BaIr2Ga5 (Immm)

BaIr2Ga5 was derived from BaNi2Ga5 (Immm) by replacing Ni by Ir.

Our DFT code relaxed the cell in r2SCAN, with our DFT code's soft PAW datasets, plane waves to 500 eV, Gaussian smearing of 0.1 eV. A copy was also relaxed with PBEsol (our DFT code), the machine-learned potential SevenNet-0 and optPBE-vdW (VASP).

Computing times, on virtual CPUs of a shared AMD EPYC server
Method | k-points | One run
r2SCAN (our DFT code) | 11×11×11 | 1.8 min on 2 CPUs
PBEsol (our DFT code) | 11×11×11 | 2.3 min on 1 CPU
optPBE-vdW (VASP) | 11×11×11 | not given
r2SCAN (our DFT code, second run) | 11×11×11 | 99 s on 2 CPUs
HSE06 (our DFT code) | 9×9×9 | 56 s on 16 CPUs
SevenNet-0 | n/a | under 1 s on 1 CPU
One run is the wall time to compute the 8-atom cell from scratch, at fixed geometry with those k-points, plus any analysis of its bands, orbitals and charges, which differs between methods.

A machine-learned potential finds that this structure, once disturbed, distorts and gains at least 6 meV per atom. optPBE-vdW is a nonlocal van der Waals functional whose exchange was fitted to molecular dimers. The density of states is a broadened average over interpolated bands, and can be 20% or more from the value at the Fermi level itself.

The crystal is orthorhombic (Immm). Its primitive cell in POSCAR format:
BaIr2Ga5
1.0
-2.1153 3.5809 5.439
2.1153 -3.5809 5.439
2.1153 3.5809 -5.439
Ir Ga Ba
2 5 1
Direct
0.2846 0.7846 0.5
0.7154 0.2154 0.5
0.5 0 0.5
0.5199 0.3257 0.1942
0.4801 0.6743 0.8058
0.1315 0.3257 0.8058
0.8685 0.6743 0.1942
0 0 0

At 0 K, PBEsol finds a vibration that is very soft or unstable.

Property | r2SCAN | PBEsol | SevenNet-0 | optPBE-vdW
Formation energy (eV/atom) | −0.561 | −0.497 | −0.488 | −0.504
Volume per atom (Å³) | 20.60 | 19.41 | 20.54 | 20.72
Bulk modulus (GPa) | 45 | 56 | 52 | n/a
Density of states at E_F (states/eV per atom) | 0.40 | 0.45 | n/a | 0.46
Shear modulus (GPa) | 35 | 36 | 11 | n/a
Debye temperature from elasticity (K) | 238 | 241 | 136 | n/a
Highest phonon at Γ (cm⁻¹) | n/a | 326 | 252 | n/a

It has no band gap in r2SCAN, and the states at the Fermi level are mainly Ga p and Ir d. It has none in HSE06 either.